Relaxed structures: GaAl2N3

In GaAl2N3, every Ga atom was replaced by B, Sc or In. Each began in the structure of GaAl2N3, and the atoms and the lattice relaxed within its symmetry.

BAl2N3 (P63mc), unstable to distortion according to a learned potential, relaxed in PBEsol (our DFT code):
{"group": "P6_3mc", "cell": {"a": 2.947, "c": 14.344}, "sites": [["Al", "2b", "1/3", "2/3", 0.3387], ["Al", "2b", "1/3", "2/3", 0.6597], ["B", "2b", "1/3", "2/3", 0.0073], ["N", "2b", "1/3", "2/3", 0.113], ["N", "2b", "1/3", "2/3", 0.4711], ["N", "2b", "1/3", "2/3", 0.7902]]}

ScAl2N3 (P63mc), relaxed in PBEsol (our DFT code):
{"group": "P6_3mc", "cell": {"a": 3.235, "c": 15.423}, "sites": [["Al", "2b", "1/3", "2/3", 0.3284], ["Al", "2b", "1/3", "2/3", 0.6716], ["N", "2b", "1/3", "2/3", 0.1365], ["N", "2b", "1/3", "2/3", 0.4508], ["N", "2b", "1/3", "2/3", 0.7951], ["Sc", "2b", "1/3", "2/3", 0.9976]]}

ScAl2N3 (P63mc), relaxed in PBE (CP2K):
{"group": "P6_3mc", "cell": {"a": 3.252, "c": 15.586}, "sites": [["Al", "2b", "1/3", "2/3", 0.3285], ["Al", "2b", "1/3", "2/3", 0.672], ["N", "2b", "1/3", "2/3", 0.1366], ["N", "2b", "1/3", "2/3", 0.4503], ["N", "2b", "1/3", "2/3", 0.7948], ["Sc", "2b", "1/3", "2/3", 0.9976]]}

InAl2N3 (P63mc), relaxed in PBEsol (our DFT code):
{"group": "P6_3mc", "cell": {"a": 3.24, "c": 15.914}, "sites": [["Al", "2b", "1/3", "2/3", 0.3278], ["Al", "2b", "1/3", "2/3", 0.6738], ["In", "2b", "1/3", "2/3", 0.0018], ["N", "2b", "1/3", "2/3", 0.1389], ["N", "2b", "1/3", "2/3", 0.4453], ["N", "2b", "1/3", "2/3", 0.7924]]}

InAl2N3 (P63mc), relaxed in r2SCAN (our DFT code):
{"group": "P6_3mc", "cell": {"a": 3.238, "c": 15.929}, "sites": [["Al", "2b", "1/3", "2/3", 0.3279], ["Al", "2b", "1/3", "2/3", 0.6741], ["In", "2b", "1/3", "2/3", 0.0017], ["N", "2b", "1/3", "2/3", 0.139], ["N", "2b", "1/3", "2/3", 0.445], ["N", "2b", "1/3", "2/3", 0.7923]]}

InAl2N3 (P63mc), relaxed in PBE (CP2K):
{"group": "P6_3mc", "cell": {"a": 3.269, "c": 16.098}, "sites": [["Al", "2b", "1/3", "2/3", 0.3276], ["Al", "2b", "1/3", "2/3", 0.6744], ["In", "2b", "1/3", "2/3", 0.0018], ["N", "2b", "1/3", "2/3", 0.1397], ["N", "2b", "1/3", "2/3", 0.4443], ["N", "2b", "1/3", "2/3", 0.7922]]}

ScAl2N3 (P63mc), held on the lattice of GaAl2N3, relaxed in PBEsol (our DFT code):
{"group": "P6_3mc", "cell": {"a": 3.136, "c": 15.18}, "sites": [["Al", "2b", "1/3", "2/3", 0.3281], ["Al", "2b", "1/3", "2/3", 0.6718], ["N", "2b", "1/3", "2/3", 0.1366], ["N", "2b", "1/3", "2/3", 0.4498], ["N", "2b", "1/3", "2/3", 0.7946], ["Sc", "2b", "1/3", "2/3", 0.999]]}

ScAl2N3 (P63mc), held on the lattice of GaAl2N3, relaxed in r2SCAN (our DFT code):
{"group": "P6_3mc", "cell": {"a": 3.131, "c": 15.168}, "sites": [["Al", "2b", "1/3", "2/3", 0.328], ["Al", "2b", "1/3", "2/3", 0.6723], ["N", "2b", "1/3", "2/3", 0.1371], ["N", "2b", "1/3", "2/3", 0.4492], ["N", "2b", "1/3", "2/3", 0.7945], ["Sc", "2b", "1/3", "2/3", 0.999]]}

ScAl2N3 (P63mc), held on the lattice of GaAl2N3, relaxed in PBE (CP2K):
{"group": "P6_3mc", "cell": {"a": 3.16, "c": 15.328}, "sites": [["Al", "2b", "1/3", "2/3", 0.3282], ["Al", "2b", "1/3", "2/3", 0.6721], ["N", "2b", "1/3", "2/3", 0.1368], ["N", "2b", "1/3", "2/3", 0.4495], ["N", "2b", "1/3", "2/3", 0.7945], ["Sc", "2b", "1/3", "2/3", 0.9989]]}
